Relaxed structures: MgSc2Se4

In a sheet of MgSc2Se4, every Mg atom was replaced by Zn or Cd. Each began in the structure of MgSc2Se4, and the atoms and the in-plane lattice relaxed within its symmetry.

A sheet of ZnSc2Se4, unstable to distortion according to a learned potential, relaxed in PBEsol (VASP):
7
Lattice="4.02 0 0 -2.01 3.4814 0 0 0 22.8528" pbc="T T F"
Se 0 0 6.52
Sc 2.01 1.16 7.634
Se 2.01 1.16 10.109
Zn 0 0 11.426
Se 0 2.321 12.743
Sc 0 2.321 15.219
Se 0 0 16.332

A sheet of CdSc2Se4, relaxed in PBEsol (VASP):
7
Lattice="4.1454 0 0 -2.0727 3.59 0 0 0 23.1882" pbc="T T F"
Se 0 0 6.692
Sc 2.073 1.197 7.684
Se 2.073 1.197 10.147
Cd 0 0 11.594
Se 0 2.393 13.042
Sc 0 2.393 15.504
Se 0 0 16.496

A sheet of CdSc2Se4, held on the lattice of MgSc2Se4, relaxed in PBEsol (VASP):
7
Lattice="4.0892 0 0 -2.0446 3.5414 0 0 0 23.0832" pbc="T T F"
Se 0 0 6.556
Sc 2.045 1.18 7.603
Se 2.045 1.18 10.066
Cd 0 0 11.542
Se 0 2.361 13.017
Sc 0 2.361 15.48
Se 0 0 16.527
